Relaxed structures: SrCuBi

Films of SrCuBi with (11-20) faces were cut to different thicknesses. Each has the bulk's composition, and bare surfaces. The in-plane lattice was held at the bulk's, and all atoms relaxed.

The (11-20) surface of SrCuBi (P-6m2), 4.5 Å film, relaxed in r2SCAN:
6
Lattice="4.6393 0 0 0 7.9304 0 0 0 15.269" pbc="T T F"
Bi 2.32 6.643 6.307
Sr 0 4.02 6.756
Cu 2.32 1.233 6.864
Cu 2.32 5.198 8.405
Sr 0 0.055 8.513
Bi 2.32 2.678 8.962

The (11-20) surface of SrCuBi (P-6m2), 4.5 Å film, relaxed in PBEsol:
6
Lattice="4.5849 0 0 0 7.8521 0 0 0 15.269" pbc="T T F"
Bi 2.292 6.586 6.283
Sr 0 3.956 6.775
Cu 2.292 1.236 6.881
Cu 2.292 5.162 8.388
Sr 0 0.03 8.494
Bi 2.292 2.66 8.986

The (11-20) surface of SrCuBi (P-6m2), 9.1 Å film, relaxed in r2SCAN:
12
Lattice="4.6393 0 0 0 7.9304 0 0 0 19.8069" pbc="T T F"
Bi 2.32 6.513 6.316
Sr 0 4.129 6.646
Cu 2.32 1.061 6.841
Cu 2.32 5.413 8.717
Sr 0 7.894 8.682
Bi 2.32 2.746 8.765
Bi 2.32 6.711 11.042
Cu 2.32 1.448 11.09
Sr 0 3.929 11.125
Cu 2.32 5.026 12.966
Sr 0 0.164 13.161
Bi 2.32 2.548 13.49

The (11-20) surface of SrCuBi (P-6m2), 9.1 Å film, relaxed in PBEsol:
12
Lattice="4.5849 0 0 0 7.8521 0 0 0 19.8069" pbc="T T F"
Bi 2.292 6.452 6.313
Sr 0 4.065 6.691
Cu 2.292 1.063 6.859
Cu 2.292 5.362 8.707
Sr 0 7.82 8.69
Bi 2.292 2.72 8.794
Bi 2.292 6.646 11.013
Cu 2.292 1.436 11.1
Sr 0 3.894 11.117
Cu 2.292 4.989 12.948
Sr 0 0.139 13.116
Bi 2.292 2.526 13.494

The (11-20) surface of SrCuBi (P-6m2), 13.6 Å film, relaxed in r2SCAN:
18
Lattice="4.6393 0 0 0 7.9304 0 0 0 24.3448" pbc="T T F"
Bi 2.32 6.494 6.287
Sr 0 4.11 6.614
Cu 2.32 1.038 6.834
Cu 2.32 5.419 8.697
Sr 0 7.864 8.686
Bi 2.32 2.738 8.751
Cu 2.32 1.336 11.006
Sr 0 4.021 11.051
Bi 2.32 6.633 11.056
Sr 0 0.056 13.294
Bi 2.32 2.668 13.289
Cu 2.32 5.301 13.339
Cu 2.32 1.454 15.648
Bi 2.32 6.704 15.594
Sr 0 3.898 15.658
Cu 2.32 5.003 17.51
Sr 0 0.145 17.731
Bi 2.32 2.529 18.058

The (11-20) surface of SrCuBi (P-6m2), 13.6 Å film, relaxed in PBEsol:
18
Lattice="4.5849 0 0 0 7.8521 0 0 0 24.3448" pbc="T T F"
Bi 2.292 6.434 6.304
Sr 0 4.037 6.68
Cu 2.292 1.044 6.869
Cu 2.292 5.374 8.71
Sr 0 7.792 8.725
Bi 2.292 2.717 8.797
Cu 2.292 1.322 11.024
Sr 0 3.978 11.072
Bi 2.292 6.562 11.055
Sr 0 0.052 13.272
Bi 2.292 2.636 13.289
Cu 2.292 5.248 13.32
Bi 2.292 6.643 15.548
Cu 2.292 1.448 15.635
Sr 0 3.866 15.619
Cu 2.292 4.97 17.476
Sr 0 0.111 17.665
Bi 2.292 2.508 18.041

The (11-20) surface of SrCuBi (P-6m2), 18.2 Å film, relaxed in r2SCAN:
24
Lattice="4.6393 0 0 0 7.9304 0 0 0 28.8827" pbc="T T F"
Bi 2.32 6.483 6.264
Sr 0 4.095 6.582
Cu 2.32 1.03 6.807
Bi 2.32 2.729 8.73
Cu 2.32 5.413 8.674
Sr 0 7.854 8.662
Cu 2.32 1.331 10.992
Sr 0 4.012 11.021
Bi 2.32 6.625 11.03
Sr 0 0.024 13.294
Bi 2.32 2.671 13.276
Cu 2.32 5.316 13.32
Cu 2.32 1.351 15.563
Sr 0 3.989 15.589
Bi 2.32 6.636 15.607
Sr 0 0.047 17.862
Bi 2.32 2.659 17.853
Cu 2.32 5.296 17.89
Cu 2.32 1.448 20.209
Sr 0 3.888 20.221
Bi 2.32 6.694 20.153
Cu 2.32 4.995 22.075
Sr 0 0.129 22.3
Bi 2.32 2.518 22.619

The (11-20) surface of SrCuBi (P-6m2), 18.2 Å film, relaxed in PBEsol:
24
Lattice="4.5849 0 0 0 7.8521 0 0 0 28.8827" pbc="T T F"
Bi 2.292 6.428 6.296
Sr 0 4.023 6.671
Cu 2.292 1.041 6.859
Cu 2.292 5.371 8.704
Sr 0 7.784 8.724
Bi 2.292 2.709 8.794
Cu 2.292 1.317 11.028
Sr 0 3.969 11.066
Bi 2.292 6.553 11.05
Sr 0 0.015 13.304
Bi 2.292 2.639 13.29
Cu 2.292 5.264 13.324
Cu 2.292 1.337 15.558
Sr 0 3.941 15.578
Bi 2.292 6.565 15.593
Sr 0 0.043 17.817
Bi 2.292 2.627 17.832
Cu 2.292 5.243 17.854
Bi 2.292 6.635 20.088
Cu 2.292 1.445 20.179
Sr 0 3.858 20.159
Cu 2.292 4.967 22.023
Sr 0 0.097 22.212
Bi 2.292 2.502 22.587
